Relaxed structures: HfZrB4

Biaxial strain was applied to HfZrB4 in the (10-10) plane. Positive strain is tensile. The atoms and the rest of the lattice relaxed, so that the only stress is the imposed one.

HfZrB4 (P6/mmm), relaxed in PBEsol (VASP):
{"group": "P6/mmm", "cell": {"a": 3.141, "c": 6.959}, "sites": [["B", "4h", "1/3", "2/3", 0.2536], ["Hf", "1b", 0, 0, 0.5], ["Zr", "1a", 0, 0, 0]]}

HfZrB4 (P6/mmm), relaxed in LDA (our DFT code):
{"group": "P6/mmm", "cell": {"a": 3.118, "c": 6.913}, "sites": [["B", "4h", "1/3", "2/3", 0.2538], ["Hf", "1b", 0, 0, 0.5], ["Zr", "1a", 0, 0, 0]]}

HfZrB4 (P6/mmm), relaxed in r2SCAN+D3(BJ)-ATM (our DFT code):
{"group": "P6/mmm", "cell": {"a": 3.144, "c": 7.012}, "sites": [["B", "4h", "1/3", "2/3", 0.2541], ["Hf", "1b", 0, 0, 0.5], ["Zr", "1a", 0, 0, 0]]}

HfZrB4 (P6/mmm), relaxed in OFR2 (VASP):
{"group": "P6/mmm", "cell": {"a": 3.149, "c": 7.006}, "sites": [["B", "4h", "1/3", "2/3", 0.254], ["Hf", "1b", 0, 0, 0.5], ["Zr", "1a", 0, 0, 0]]}

HfZrB4 (P6/mmm), relaxed in HISS (our DFT code):
{"group": "P6/mmm", "cell": {"a": 3.139, "c": 6.984}, "sites": [["B", "4h", "1/3", "2/3", 0.2531], ["Hf", "1b", 0, 0, 0.5], ["Zr", "1a", 0, 0, 0]]}

HfZrB4 (P6/mmm), relaxed in HSE06 (our DFT code):
{"group": "P6/mmm", "cell": {"a": 3.148, "c": 7.0}, "sites": [["B", "4h", "1/3", "2/3", 0.2529], ["Hf", "1b", 0, 0, 0.5], ["Zr", "1a", 0, 0, 0]]}

HfZrB4 (P6/mmm), -1% biaxial strain in the (10-10) plane, relaxed in r2SCAN (our DFT code):
{"group": "Cmmm", "cell": {"a": 3.12, "b": 5.475, "c": 6.963}, "sites": [["B", "8n", 0, 0.3331, 0.254], ["Hf", "2d", 0, 0, 0.5], ["Zr", "2a", 0, 0, 0]]}

HfZrB4 (P6/mmm), -1% biaxial strain in the (10-10) plane, relaxed in PBEsol (VASP):
{"group": "Cmmm", "cell": {"a": 3.11, "b": 5.458, "c": 6.889}, "sites": [["B", "8n", 0, 0.3332, 0.2536], ["Hf", "2d", 0, 0, 0.5], ["Zr", "2a", 0, 0, 0]]}

HfZrB4 (P6/mmm), -1% biaxial strain in the (10-10) plane, relaxed in LDA (our DFT code):
{"group": "Cmmm", "cell": {"a": 3.086, "b": 5.418, "c": 6.844}, "sites": [["B", "8n", 0, 0.3332, 0.2538], ["Hf", "2d", 0, 0, 0.5], ["Zr", "2a", 0, 0, 0]]}

HfZrB4 (P6/mmm), -1% biaxial strain in the (10-10) plane, relaxed in r2SCAN+D3(BJ)-ATM (our DFT code):
{"group": "Cmmm", "cell": {"a": 3.113, "b": 5.463, "c": 6.942}, "sites": [["B", "8n", 0, 0.3331, 0.254], ["Hf", "2d", 0, 0, 0.5], ["Zr", "2a", 0, 0, 0]]}

HfZrB4 (P6/mmm), -1% biaxial strain in the (10-10) plane, relaxed in OFR2 (VASP):
{"group": "Cmmm", "cell": {"a": 3.118, "b": 5.473, "c": 6.936}, "sites": [["B", "8n", 0, 0.3332, 0.254], ["Hf", "2d", 0, 0, 0.5], ["Zr", "2a", 0, 0, 0]]}

HfZrB4 (P6/mmm), -1% biaxial strain in the (10-10) plane, relaxed in HISS (our DFT code):
{"group": "Cmmm", "cell": {"a": 3.107, "b": 5.451, "c": 6.915}, "sites": [["B", "8n", 0, 0.3331, 0.253], ["Hf", "2d", 0, 0, 0.5], ["Zr", "2a", 0, 0, 0]]}

HfZrB4 (P6/mmm), -1% biaxial strain in the (10-10) plane, relaxed in HSE06 (our DFT code):
{"group": "Cmmm", "cell": {"a": 3.116, "b": 5.467, "c": 6.93}, "sites": [["B", "8n", 0, 0.3331, 0.2529], ["Hf", "2d", 0, 0, 0.5], ["Zr", "2a", 0, 0, 0]]}

HfZrB4 (P6/mmm), -2% biaxial strain in the (10-10) plane, relaxed in r2SCAN (our DFT code):
{"group": "Cmmm", "cell": {"a": 3.088, "b": 5.493, "c": 6.893}, "sites": [["B", "8n", 0, 0.3329, 0.2539], ["Hf", "2d", 0, 0, 0.5], ["Zr", "2a", 0, 0, 0]]}

HfZrB4 (P6/mmm), -2% biaxial strain in the (10-10) plane, relaxed in PBEsol (VASP):
{"group": "Cmmm", "cell": {"a": 3.078, "b": 5.478, "c": 6.819}, "sites": [["B", "8n", 0, 0.333, 0.2535], ["Hf", "2d", 0, 0, 0.5], ["Zr", "2a", 0, 0, 0]]}

HfZrB4 (P6/mmm), -2% biaxial strain in the (10-10) plane, relaxed in LDA (our DFT code):
{"group": "Cmmm", "cell": {"a": 3.055, "b": 5.438, "c": 6.774}, "sites": [["B", "8n", 0, 0.333, 0.2538], ["Hf", "2d", 0, 0, 0.5], ["Zr", "2a", 0, 0, 0]]}

HfZrB4 (P6/mmm), -2% biaxial strain in the (10-10) plane, relaxed in r2SCAN+D3(BJ)-ATM (our DFT code):
{"group": "Cmmm", "cell": {"a": 3.081, "b": 5.481, "c": 6.872}, "sites": [["B", "8n", 0, 0.3329, 0.254], ["Hf", "2d", 0, 0, 0.5], ["Zr", "2a", 0, 0, 0]]}

HfZrB4 (P6/mmm), -2% biaxial strain in the (10-10) plane, relaxed in OFR2 (VASP):
{"group": "Cmmm", "cell": {"a": 3.086, "b": 5.493, "c": 6.866}, "sites": [["B", "8n", 0, 0.3329, 0.2539], ["Hf", "2d", 0, 0, 0.5], ["Zr", "2a", 0, 0, 0]]}

HfZrB4 (P6/mmm), -2% biaxial strain in the (10-10) plane, relaxed in HISS (our DFT code):
{"group": "Cmmm", "cell": {"a": 3.076, "b": 5.467, "c": 6.845}, "sites": [["B", "8n", 0, 0.3329, 0.253], ["Hf", "2d", 0, 0, 0.5], ["Zr", "2a", 0, 0, 0]]}

HfZrB4 (P6/mmm), -2% biaxial strain in the (10-10) plane, relaxed in HSE06 (our DFT code):
{"group": "Cmmm", "cell": {"a": 3.084, "b": 5.485, "c": 6.86}, "sites": [["B", "8n", 0, 0.3329, 0.2528], ["Hf", "2d", 0, 0, 0.5], ["Zr", "2a", 0, 0, 0]]}

HfZrB4 (P6/mmm), -3% biaxial strain in the (10-10) plane, relaxed in r2SCAN (our DFT code):
{"group": "Cmmm", "cell": {"a": 3.057, "b": 5.514, "c": 6.822}, "sites": [["B", "8n", 0, 0.3325, 0.2539], ["Hf", "2d", 0, 0, 0.5], ["Zr", "2a", 0, 0, 0]]}

HfZrB4 (P6/mmm), -3% biaxial strain in the (10-10) plane, relaxed in PBEsol (VASP):
{"group": "Cmmm", "cell": {"a": 3.047, "b": 5.499, "c": 6.75}, "sites": [["B", "8n", 0, 0.3327, 0.2534], ["Hf", "2d", 0, 0, 0.5], ["Zr", "2a", 0, 0, 0]]}

HfZrB4 (P6/mmm), -3% biaxial strain in the (10-10) plane, relaxed in LDA (our DFT code):
{"group": "Cmmm", "cell": {"a": 3.024, "b": 5.459, "c": 6.705}, "sites": [["B", "8n", 0, 0.3327, 0.2538], ["Hf", "2d", 0, 0, 0.5], ["Zr", "2a", 0, 0, 0]]}

HfZrB4 (P6/mmm), -3% biaxial strain in the (10-10) plane, relaxed in r2SCAN+D3(BJ)-ATM (our DFT code):
{"group": "Cmmm", "cell": {"a": 3.05, "b": 5.501, "c": 6.802}, "sites": [["B", "8n", 0, 0.3325, 0.2539], ["Hf", "2d", 0, 0, 0.5], ["Zr", "2a", 0, 0, 0]]}

HfZrB4 (P6/mmm), -3% biaxial strain in the (10-10) plane, relaxed in OFR2 (VASP):
{"group": "Cmmm", "cell": {"a": 3.055, "b": 5.515, "c": 6.796}, "sites": [["B", "8n", 0, 0.3326, 0.2538], ["Hf", "2d", 0, 0, 0.5], ["Zr", "2a", 0, 0, 0]]}

HfZrB4 (P6/mmm), -3% biaxial strain in the (10-10) plane, relaxed in HISS (our DFT code):
{"group": "Cmmm", "cell": {"a": 3.044, "b": 5.485, "c": 6.775}, "sites": [["B", "8n", 0, 0.3326, 0.253], ["Hf", "2d", 0, 0, 0.5], ["Zr", "2a", 0, 0, 0]]}

HfZrB4 (P6/mmm), -3% biaxial strain in the (10-10) plane, relaxed in HSE06 (our DFT code):
{"group": "Cmmm", "cell": {"a": 3.053, "b": 5.505, "c": 6.79}, "sites": [["B", "8n", 0, 0.3325, 0.2528], ["Hf", "2d", 0, 0, 0.5], ["Zr", "2a", 0, 0, 0]]}

HfZrB4 (P6/mmm), -3% biaxial strain in the (10-10) plane, other dimensions held, relaxed in r2SCAN (our DFT code):
{"group": "Cmmm", "cell": {"a": 3.057, "b": 5.458, "c": 6.822}, "sites": [["B", "8n", 0, 0.3329, 0.2539], ["Hf", "2d", 0, 0, 0.5], ["Zr", "2a", 0, 0, 0]]}

HfZrB4 (P6/mmm), -3% biaxial strain in the (10-10) plane, other dimensions held, relaxed in PBEsol (VASP):
{"group": "Cmmm", "cell": {"a": 3.047, "b": 5.44, "c": 6.75}, "sites": [["B", "8n", 0, 0.3331, 0.2534], ["Hf", "2d", 0, 0, 0.5], ["Zr", "2a", 0, 0, 0]]}

HfZrB4 (P6/mmm), -3% biaxial strain in the (10-10) plane, other dimensions held, relaxed in LDA (our DFT code):
{"group": "Cmmm", "cell": {"a": 3.024, "b": 5.4, "c": 6.705}, "sites": [["B", "8n", 0, 0.333, 0.2538], ["Hf", "2d", 0, 0, 0.5], ["Zr", "2a", 0, 0, 0]]}

HfZrB4 (P6/mmm), -3% biaxial strain in the (10-10) plane, other dimensions held, relaxed in r2SCAN+D3(BJ)-ATM (our DFT code):
{"group": "Cmmm", "cell": {"a": 3.05, "b": 5.446, "c": 6.802}, "sites": [["B", "8n", 0, 0.3329, 0.2539], ["Hf", "2d", 0, 0, 0.5], ["Zr", "2a", 0, 0, 0]]}

HfZrB4 (P6/mmm), -3% biaxial strain in the (10-10) plane, other dimensions held, relaxed in OFR2 (VASP):
{"group": "Cmmm", "cell": {"a": 3.055, "b": 5.455, "c": 6.796}, "sites": [["B", "8n", 0, 0.3329, 0.2538], ["Hf", "2d", 0, 0, 0.5], ["Zr", "2a", 0, 0, 0]]}

HfZrB4 (P6/mmm), -3% biaxial strain in the (10-10) plane, other dimensions held, relaxed in HISS (our DFT code):
{"group": "Cmmm", "cell": {"a": 3.044, "b": 5.436, "c": 6.775}, "sites": [["B", "8n", 0, 0.3329, 0.253], ["Hf", "2d", 0, 0, 0.5], ["Zr", "2a", 0, 0, 0]]}

HfZrB4 (P6/mmm), -3% biaxial strain in the (10-10) plane, other dimensions held, relaxed in HSE06 (our DFT code):
{"group": "Cmmm", "cell": {"a": 3.053, "b": 5.451, "c": 6.79}, "sites": [["B", "8n", 0, 0.3329, 0.2528], ["Hf", "2d", 0, 0, 0.5], ["Zr", "2a", 0, 0, 0]]}
